Relaxed structures: Ti2Nb3Ta2C7

One point defect at a time was put into Ti2Nb3Ta2C7: C vacancy (site 3 of 7); Ta-on-Ti antisite (site 2 of 2). The perfect cell has 42 atoms. Its lattice was held, and the atoms relaxed.

Ti2Nb3Ta2C7 (Cm), relaxed in r2SCAN:
{"group": "Cm", "cell": {"a": 13.673, "b": 3.14, "c": 7.679, "beta": 112.02}, "sites": [["C", "2a", 0.0706, 0.5, 0.2149], ["C", "2a", 0.1431, 0, 0.9243], ["C", "2a", 0.2163, 0.5, 0.6465], ["C", "2a", 0.2883, 0, 0.3618], ["C", "2a", 0.3564, 0.5, 0.0693], ["C", "2a", 0.4268, 0, 0.7823], ["C", "2a", 0.4987, 0.5, 0.5011], ["Nb", "2a", 0.1462, 0, 0.4276], ["Nb", "2a", 0.2145, 0.5, 0.14], ["Nb", "2a", 0.4979, 0.5, 0.0002], ["Ta", "2a", 0.0718, 0.5, 0.7139], ["Ta", "2a", 0.427, 0, 0.2878], ["Ti", "2a", 0.2863, 0, 0.8555], ["Ti", "2a", 0.3561, 0.5, 0.5748]]}

Ti2Nb3Ta2C7 (Cm), relaxed in PBEsol:
{"group": "Cm", "cell": {"a": 13.578, "b": 3.119, "c": 7.629, "beta": 112.03}, "sites": [["C", "2a", 0.0708, 0.5, 0.2147], ["C", "2a", 0.1435, 0, 0.9253], ["C", "2a", 0.2167, 0.5, 0.6468], ["C", "2a", 0.2881, 0, 0.3622], ["C", "2a", 0.356, 0.5, 0.0682], ["C", "2a", 0.4264, 0, 0.7819], ["C", "2a", 0.4985, 0.5, 0.501], ["Nb", "2a", 0.1458, 0, 0.4289], ["Nb", "2a", 0.2145, 0.5, 0.1411], ["Nb", "2a", 0.4981, 0.5, 0.9991], ["Ta", "2a", 0.0717, 0.5, 0.714], ["Ta", "2a", 0.4272, 0, 0.2868], ["Ti", "2a", 0.2863, 0, 0.8558], ["Ti", "2a", 0.3562, 0.5, 0.5741]]}

A neutral C vacancy (site 3 of 7) in Ti2Nb3Ta2C7 (Cm), 42-atom cell, relaxed in r2SCAN:
41
Lattice="-2.8791 0 7.1189 6.8365 -4.7098 -0.0005 6.8365 4.7098 -0.0005" pbc="T T T"
Nb 0.01 0 0.007
C 4.65 -1.579 0.53
C 11.489 0 0.532
C 4.65 1.579 0.53
Ti 2.503 -1.573 1.023
Ti 9.339 0 1.042
Ti 2.503 1.573 1.023
C 7.221 -3.138 1.56
C 7.216 0 1.571
C 7.221 3.138 1.56
Ta 5.012 -3.142 2.039
Ta 5.052 0 2.034
Ta 5.012 3.142 2.039
C 9.684 -1.566 2.522
C 2.871 0 2.518
C 9.684 1.566 2.522
Ti 7.563 -1.66 2.955
Ti 0.724 0 3.049
Ti 7.563 1.66 2.955
C 5.437 -1.555 3.551
C -1.437 0 3.571
C 5.437 1.555 3.551
Nb 3.188 -1.601 4.053
Nb 10.143 0 4.067
Nb 3.188 1.601 4.053
C 1.057 -1.581 4.542
C 1.057 1.581 4.542
Ta 5.789 -3.117 5.082
Ta 5.654 0 5.104
Ta 5.789 3.117 5.082
C 3.604 -3.15 5.588
C 3.624 0 5.577
C 3.604 3.15 5.588
Nb 1.471 0 6.097
Nb 8.274 -1.624 6.183
Nb 8.274 1.624 6.183
C 6.134 -1.563 6.617
C -0.714 0 6.619
C 6.134 1.563 6.617
Nb 3.994 -1.587 7.107
Nb 3.994 1.587 7.107

A neutral C vacancy (site 3 of 7) in Ti2Nb3Ta2C7 (Cm), 42-atom cell, relaxed in PBEsol:
41
Lattice="-2.8604 0 7.0727 6.7892 -4.6786 -0.0017 6.7892 4.6786 -0.0017" pbc="T T T"
Nb 0.009 0 0.01
C 4.616 -1.567 0.519
C 11.407 0 0.518
C 4.616 1.567 0.519
Ti 2.487 -1.565 1.016
Ti 9.276 0 1.029
Ti 2.487 1.565 1.016
C 7.173 -3.118 1.549
C 7.173 3.118 1.549
C 7.17 0 1.561
Ta 4.982 -3.121 2.023
Ta 5.015 0 2.02
Ta 4.982 3.121 2.023
C 9.613 -1.555 2.502
C 2.846 0 2.499
C 9.613 1.555 2.502
Ti 7.508 -1.646 2.94
Ti 7.508 1.646 2.94
Ti 0.717 0 3.032
C 5.399 -1.546 3.528
C -1.427 0 3.549
C 5.399 1.546 3.528
Nb 3.173 -1.588 4.023
Nb 10.069 0 4.028
Nb 3.173 1.588 4.023
C 1.052 -1.569 4.51
C 1.052 1.569 4.51
Ta 5.742 -3.095 5.053
Ta 5.626 0 5.072
Ta 5.742 3.095 5.053
C 3.596 0 5.539
C 3.574 -3.13 5.551
C 3.574 3.13 5.551
Nb 8.22 -1.614 6.133
Nb 1.451 0 6.053
Nb 8.22 1.614 6.133
C 6.091 -1.552 6.58
C -0.709 0 6.584
C 6.091 1.552 6.58
Nb 3.961 -1.571 7.067
Nb 3.961 1.571 7.067

A neutral Ta-on-Ti antisite (site 2 of 2) in Ti2Nb3Ta2C7 (Cm), 42-atom cell, relaxed in r2SCAN:
42
Lattice="-2.8791 0 7.1189 6.8365 -4.7098 -0.0005 6.8365 4.7098 -0.0005" pbc="T T T"
Nb 0.024 0 0.009
Nb 6.86 1.57 0.009
C 4.66 -1.57 0.538
C 11.496 0.001 0.539
C 4.66 1.569 0.539
Ti 2.51 -1.57 1.021
Ti 9.35 0.01 1.014
Ti 2.513 1.56 1.015
C 7.21 -3.148 1.545
C 7.21 0.008 1.545
C 7.212 3.14 1.552
Ta 5.015 -3.149 2.03
Ta 5.015 0.009 2.03
Ta 5.019 3.14 2.045
C 9.707 -1.57 2.509
C 2.86 0 2.514
C 9.697 1.57 2.513
Ta 7.587 -1.57 3.024
Ti 0.747 -0.018 3.028
Ti 7.583 1.588 3.028
C 5.405 -1.57 3.552
C -1.418 0.001 3.553
C 5.419 1.569 3.552
Nb 3.197 -1.57 4.067
Nb 10.039 0.012 4.083
Nb 3.203 1.558 4.084
C 1.056 -1.57 4.541
C 7.895 0.009 4.55
C 1.058 1.561 4.55
Ta 5.779 -3.148 5.079
Ta 5.779 0.008 5.079
Ta 5.779 3.14 5.075
C 3.615 -3.14 5.589
C 3.615 0 5.589
C 3.614 3.14 5.59
Nb 8.275 -1.57 6.138
Nb 1.431 0.001 6.112
Nb 8.267 1.569 6.111
C 6.12 -1.57 6.623
C -0.717 -0.001 6.626
C 6.119 1.571 6.626
Nb 3.976 -1.57 7.096

A neutral Ta-on-Ti antisite (site 2 of 2) in Ti2Nb3Ta2C7 (Cm), 42-atom cell, relaxed in PBEsol:
42
Lattice="-2.8604 0 7.0727 6.7892 -4.6786 -0.0017 6.7892 4.6786 -0.0017" pbc="T T T"
Nb 0.019 -0.001 0.012
Nb 6.809 1.561 0.011
C 4.625 -1.56 0.527
C 11.414 0 0.526
C 4.625 1.559 0.528
Ti 2.491 -1.56 1.015
Ti 9.285 0.008 1.007
Ti 2.496 1.551 1.009
C 7.163 -3.131 1.532
C 7.163 0.012 1.532
C 7.166 3.119 1.542
Ta 4.983 -3.127 2.016
Ta 4.983 0.008 2.016
Ta 4.992 3.119 2.026
C 9.641 -1.56 2.488
C 2.835 0 2.495
C 9.624 1.56 2.493
Ta 7.529 -1.56 3.007
Ti 0.737 -0.014 3.012
Ti 7.526 1.574 3.01
C 5.365 -1.56 3.531
C -1.406 0.001 3.531
C 5.383 1.559 3.529
Nb 3.179 -1.56 4.033
Nb 9.977 0.009 4.043
Nb 3.188 1.55 4.045
C 1.051 -1.56 4.51
C 7.844 0.013 4.519
C 1.054 1.547 4.521
Ta 5.735 3.119 5.046
Ta 5.732 -3.126 5.051
Ta 5.732 0.007 5.051
C 3.584 -3.119 5.553
C 3.584 0 5.553
C 3.584 3.119 5.552
Nb 8.217 -1.56 6.086
Nb 1.422 0 6.068
Nb 8.211 1.559 6.067
C 6.078 -1.56 6.587
C -0.712 -0.002 6.59
C 6.077 1.561 6.588
Nb 3.944 -1.56 7.06
